Relaxed structures: Ti4GaSn

In Ti4GaSn, one Ga atom in 6 was replaced by Al or Ge. All runs used one cell of 36 atoms, in which the atoms and the lattice relaxed.

Ti4GaSn (P-6m2), relaxed in HSE06:
{"group": "P-6m2", "cell": {"a": 4.6, "c": 5.562}, "sites": [["Ga", "1b", 0, 0, 0.5], ["Sn", "1c", "1/3", "2/3", 0], ["Ti", "1a", 0, 0, 0], ["Ti", "1d", "1/3", "2/3", 0.5], ["Ti", "2i", "2/3", "1/3", 0.2537]]}

Ti4GaSn (P-6m2), relaxed in HISS:
{"group": "P-6m2", "cell": {"a": 4.581, "c": 5.548}, "sites": [["Ga", "1b", 0, 0, 0.5], ["Sn", "1c", "1/3", "2/3", 0], ["Ti", "1a", 0, 0, 0], ["Ti", "1d", "1/3", "2/3", 0.5], ["Ti", "2i", "2/3", "1/3", 0.2537]]}

Al substituting for Ga in Ti4GaSn (P-6m2), 1 in 6, relaxed in r2SCAN:
{"group": "P-62m", "cell": {"a": 8.011, "c": 11.115}, "sites": [["Al", "1a", 0, 0, 0], ["Ga", "1b", 0, 0, 0.5], ["Ga", "2c", "1/3", "2/3", 0], ["Ga", "2d", "1/3", "2/3", 0.5], ["Sn", "6i", 0, 0.3332, 0.2499], ["Ti", "2e", 0, 0, 0.2519], ["Ti", "3f", 0, 0.3357, 0], ["Ti", "3g", 0, 0.3334, 0.5], ["Ti", "4h", "1/3", "2/3", 0.2502], ["Ti", "6i", 0, 0.6663, 0.3771], ["Ti", "6i", 0, 0.6667, 0.1231]]}

Al substituting for Ga in Ti4GaSn (P-6m2), 1 in 6, relaxed in PBEsol:
{"group": "P-62m", "cell": {"a": 7.963, "c": 10.972}, "sites": [["Al", "1a", 0, 0, 0], ["Ga", "1b", 0, 0, 0.5], ["Ga", "2c", "1/3", "2/3", 0], ["Ga", "2d", "1/3", "2/3", 0.5], ["Sn", "6i", 0, 0.3331, 0.2499], ["Ti", "2e", 0, 0, 0.2521], ["Ti", "3f", 0, 0.3359, 0], ["Ti", "3g", 0, 0.3334, 0.5], ["Ti", "4h", "1/3", "2/3", 0.2503], ["Ti", "6i", 0, 0.6663, 0.1234], ["Ti", "6i", 0, 0.6663, 0.3771]]}

Al substituting for Ga in Ti4GaSn (P-6m2), 1 in 6, relaxed in HSE06:
{"group": "P-62m", "cell": {"a": 7.972, "c": 11.133}, "sites": [["Al", "1a", 0, 0, 0], ["Ga", "1b", 0, 0, 0.5], ["Ga", "2c", "1/3", "2/3", 0], ["Ga", "2d", "1/3", "2/3", 0.5], ["Sn", "6i", 0, 0.3333, 0.2499], ["Ti", "2e", 0, 0, 0.2516], ["Ti", "3f", 0, 0.3353, 0], ["Ti", "3g", 0, 0.3333, 0.5], ["Ti", "4h", "1/3", "2/3", 0.25], ["Ti", "6i", 0, 0.6663, 0.3769], ["Ti", "6i", 0, 0.6669, 0.123]]}

Al substituting for Ga in Ti4GaSn (P-6m2), 1 in 6, relaxed in HISS:
{"group": "P-62m", "cell": {"a": 7.94, "c": 11.102}, "sites": [["Al", "1a", 0, 0, 0], ["Ga", "1b", 0, 0, 0.5], ["Ga", "2c", "1/3", "2/3", 0], ["Ga", "2d", "1/3", "2/3", 0.5], ["Sn", "6i", 0, 0.3333, 0.2498], ["Ti", "2e", 0, 0, 0.2521], ["Ti", "3f", 0, 0.3354, 0], ["Ti", "3g", 0, 0.3333, 0.5], ["Ti", "4h", "1/3", "2/3", 0.2501], ["Ti", "6i", 0, 0.6661, 0.3766], ["Ti", "6i", 0, 0.6671, 0.123]]}

Ge substituting for Ga in Ti4GaSn (P-6m2), 1 in 6, relaxed in r2SCAN:
{"group": "P-62m", "cell": {"a": 8.004, "c": 11.088}, "sites": [["Ga", "1b", 0, 0, 0.5], ["Ga", "2c", "1/3", "2/3", 0], ["Ga", "2d", "1/3", "2/3", 0.5], ["Ge", "1a", 0, 0, 0], ["Sn", "6i", 0, 0.3341, 0.2504], ["Ti", "2e", 0, 0, 0.2477], ["Ti", "3f", 0, 0.3333, 0], ["Ti", "3g", 0, 0.3334, 0.5], ["Ti", "4h", "1/3", "2/3", 0.2493], ["Ti", "6i", 0, 0.6668, 0.3763], ["Ti", "6i", 0, 0.6683, 0.1222]]}

Ge substituting for Ga in Ti4GaSn (P-6m2), 1 in 6, relaxed in PBEsol:
{"group": "P-62m", "cell": {"a": 7.954, "c": 10.948}, "sites": [["Ga", "1b", 0, 0, 0.5], ["Ga", "2c", "1/3", "2/3", 0], ["Ga", "2d", "1/3", "2/3", 0.5], ["Ge", "1a", 0, 0, 0], ["Sn", "6i", 0, 0.3342, 0.2503], ["Ti", "2e", 0, 0, 0.2476], ["Ti", "3f", 0, 0.3333, 0], ["Ti", "3g", 0, 0.3334, 0.5], ["Ti", "4h", "1/3", "2/3", 0.2493], ["Ti", "6i", 0, 0.6669, 0.3763], ["Ti", "6i", 0, 0.6684, 0.1222]]}

Ge substituting for Ga in Ti4GaSn (P-6m2), 1 in 6, relaxed in HSE06:
{"group": "P-62m", "cell": {"a": 7.965, "c": 11.108}, "sites": [["Ga", "1b", 0, 0, 0.5], ["Ga", "2c", "1/3", "2/3", 0], ["Ga", "2d", "1/3", "2/3", 0.5], ["Ge", "1a", 0, 0, 0], ["Sn", "6i", 0, 0.3341, 0.2506], ["Ti", "2e", 0, 0, 0.247], ["Ti", "3f", 0, 0.3328, 0], ["Ti", "3g", 0, 0.3333, 0.5], ["Ti", "4h", "1/3", "2/3", 0.2495], ["Ti", "6i", 0, 0.6666, 0.3764], ["Ti", "6i", 0, 0.6685, 0.1223]]}

Ge substituting for Ga in Ti4GaSn (P-6m2), 1 in 6, relaxed in HISS:
{"group": "P-62m", "cell": {"a": 7.931, "c": 11.081}, "sites": [["Ga", "1b", 0, 0, 0.5], ["Ga", "2c", "1/3", "2/3", 0], ["Ga", "2d", "1/3", "2/3", 0.5], ["Ge", "1a", 0, 0, 0], ["Sn", "6i", 0, 0.3339, 0.2506], ["Ti", "2e", 0, 0, 0.2464], ["Ti", "3f", 0, 0.3329, 0], ["Ti", "3g", 0, 0.3332, 0.5], ["Ti", "4h", "1/3", "2/3", 0.2498], ["Ti", "6i", 0, 0.6665, 0.3764], ["Ti", "6i", 0, 0.668, 0.1225]]}
